Relaxed structures: Fe2RuAl3

In Fe2RuAl3, every Al atom was replaced by Zn, Ga, Cd or In. Each began in the structure of Fe2RuAl3, and the atoms and the lattice relaxed within its symmetry.

Fe2RuAl3 (P4/mmm), spin-polarized, relaxed in HSEsol (doubtful):
{"group": "P4/mmm", "cell": {"a": 3.059, "c": 8.268}, "sites": [["Al", "1d", 0.5, 0.5, 0.5], ["Al", "2h", 0.5, 0.5, 0.1637], ["Fe", "2g", 0, 0, 0.3404], ["Ru", "1a", 0, 0, 0]]}

Fe2RuZn3 (P4/mmm), spin-polarized, unstable to distortion according to a learned potential, relaxed in r2SCAN:
{"group": "P4/mmm", "cell": {"a": 3.095, "c": 8.144}, "sites": [["Fe", "2g", 0, 0, 0.3349], ["Ru", "1a", 0, 0, 0], ["Zn", "1d", 0.5, 0.5, 0.5], ["Zn", "2h", 0.5, 0.5, 0.1672]]}

Fe2RuGa3 (P4/mmm), spin-polarized, relaxed in r2SCAN (doubtful):
{"group": "P4/mmm", "cell": {"a": 3.09, "c": 8.195}, "sites": [["Fe", "2g", 0, 0, 0.3447], ["Ga", "1d", 0.5, 0.5, 0.5], ["Ga", "2h", 0.5, 0.5, 0.1704], ["Ru", "1a", 0, 0, 0]]}

Fe2RuGa3 (P4/mmm), spin-polarized, relaxed in HSEsol (doubtful):
{"group": "P4/mmm", "cell": {"a": 3.082, "c": 8.296}, "sites": [["Fe", "2g", 0, 0, 0.3388], ["Ga", "1d", 0.5, 0.5, 0.5], ["Ga", "2h", 0.5, 0.5, 0.166], ["Ru", "1a", 0, 0, 0]]}

Fe2RuGa3 (P4/mmm), spin-polarized, relaxed in HSE06 (doubtful):
{"group": "P4/mmm", "cell": {"a": 3.139, "c": 8.402}, "sites": [["Fe", "2g", 0, 0, 0.3401], ["Ga", "1d", 0.5, 0.5, 0.5], ["Ga", "2h", 0.5, 0.5, 0.1629], ["Ru", "1a", 0, 0, 0]]}

Fe2RuCd3 (P4/mmm), spin-polarized, unstable to distortion according to a learned potential, relaxed in r2SCAN:
{"group": "P4/mmm", "cell": {"a": 3.412, "c": 8.517}, "sites": [["Cd", "1d", 0.5, 0.5, 0.5], ["Cd", "2h", 0.5, 0.5, 0.1672], ["Fe", "2g", 0, 0, 0.3351], ["Ru", "1a", 0, 0, 0]]}

Fe2RuCd3 (P4/mmm), spin-polarized, unstable to distortion according to a learned potential, relaxed in HSE06:
{"group": "P4/mmm", "cell": {"a": 3.433, "c": 8.637}, "sites": [["Cd", "1d", 0.5, 0.5, 0.5], ["Cd", "2h", 0.5, 0.5, 0.1644], ["Fe", "2g", 0, 0, 0.3356], ["Ru", "1a", 0, 0, 0]]}

Fe2RuIn3 (P4/mmm), spin-polarized, unstable to distortion according to a learned potential, relaxed in r2SCAN (doubtful):
{"group": "P4/mmm", "cell": {"a": 3.321, "c": 8.986}, "sites": [["Fe", "2g", 0, 0, 0.3401], ["In", "1d", 0.5, 0.5, 0.5], ["In", "2h", 0.5, 0.5, 0.1672], ["Ru", "1a", 0, 0, 0]]}

Fe2RuIn3 (P4/mmm), spin-polarized, unstable to distortion according to a learned potential, relaxed in HSE06 (doubtful):
{"group": "P4/mmm", "cell": {"a": 3.361, "c": 9.128}, "sites": [["Fe", "2g", 0, 0, 0.3368], ["In", "1d", 0.5, 0.5, 0.5], ["In", "2h", 0.5, 0.5, 0.1619], ["Ru", "1a", 0, 0, 0]]}

Fe2RuZn3 (P4/mmm), held on the lattice of Fe2RuAl3, spin-polarized, relaxed in PBEsol:
{"group": "P4/mmm", "cell": {"a": 2.904, "c": 8.627}, "sites": [["Fe", "2g", 0, 0, 0.3406], ["Ru", "1a", 0, 0, 0], ["Zn", "1d", 0.5, 0.5, 0.5], ["Zn", "2h", 0.5, 0.5, 0.175]]}

Fe2RuZn3 (P4/mmm), held on the lattice of Fe2RuAl3, spin-polarized, relaxed in r2SCAN (doubtful: it relaxed to a cell whose proportions differ from the given one's by over 8%):
{"group": "P4/mmm", "cell": {"a": 3.048, "c": 8.278}, "sites": [["Fe", "2g", 0, 0, 0.3358], ["Ru", "1a", 0, 0, 0], ["Zn", "1d", 0.5, 0.5, 0.5], ["Zn", "2h", 0.5, 0.5, 0.168]]}

Fe2RuZn3 (P4/mmm), held on the lattice of Fe2RuAl3, spin-polarized, relaxed in HSEsol (doubtful):
{"group": "P4/mmm", "cell": {"a": 3.059, "c": 8.267}, "sites": [["Fe", "2g", 0, 0, 0.3295], ["Ru", "1a", 0, 0, 0], ["Zn", "1d", 0.5, 0.5, 0.5], ["Zn", "2h", 0.5, 0.5, 0.1608]]}

Fe2RuZn3 (P4/mmm), held on the lattice of Fe2RuAl3, spin-polarized, relaxed in HSE06 (doubtful):
{"group": "P4/mmm", "cell": {"a": 3.08, "c": 8.41}, "sites": [["Fe", "2g", 0, 0, 0.3281], ["Ru", "1a", 0, 0, 0], ["Zn", "1d", 0.5, 0.5, 0.5], ["Zn", "2h", 0.5, 0.5, 0.1587]]}
